Computed properties of K2LaLuS4 (C2/m)

This crystal was derived from Cs2LaLuS4 (C2/m; itself made from CsLaS2 by substitution) by replacing Cs by K.

How was it computed?
We optimised the atoms and lattice with plane-wave PBE in VASP, keeping the symmetry. We then ran the hybrid HSE06@PBE (GPAW) on the result. For comparison we relaxed it with the machine-learned potential MACE-MPA-0.

Computing times, on virtual CPUs of a shared server
Method | k-points | One run
PBE (VASP) | 6×3×6 | not given
r2SCAN (VASP) | 6×3×6 | not given
HSE06@PBE (GPAW) | 3×2×3 | 3.9 min on 2 CPUs
MACE-MPA-0 | n/a | under 1 s on 1 CPU
One run is the wall time to compute the 8-atom cell from scratch, at fixed geometry with those k-points, plus any analysis of its bands, orbitals and charges, which differs between methods.

The HSE06@PBE k-mesh misses a band edge, which was reached by a step of 0.09 eV along the PBE bands. The formation energy's elemental references include the S8 molecule.

Where are the atoms?
{"space_group": "C2/m (No. 12)", "abc_angstrom": [14.915, 4.128, 7.17], "angles": [90, 99.29, 90], "sites": [["S", "4i", 0.1034, 0, 0.8508], ["S", "4i", 0.5992, 0, 0.3812], ["K", "4i", 0.2479, 0, 0.2544], ["La", "2b", 0, 0.5, 0], ["Lu", "2c", 0, 0, 0.5]]}

What does the calculation predict?
Property | Method and value
Band gap (eV) | PBE gives 2.47, HSE06@PBE gives 3.42
Formation energy (eV/atom) | PBE gives −1.881, MACE-MPA-0 gives −1.889
Volume per atom (Å³) | PBE gives 27.23, MACE-MPA-0 gives 27.23
Bulk modulus (GPa) | MACE-MPA-0 gives 39
Harmonic-mean hole mass (m_e) | PBE gives 0.67

In PBE the gap is indirect; the valence edge is mainly S p; the conduction edge is mainly La d and Lu d.

What is known of its stability?
At 0 K, MACE-MPA-0 finds no imaginary vibration in a supercell of 16 atoms.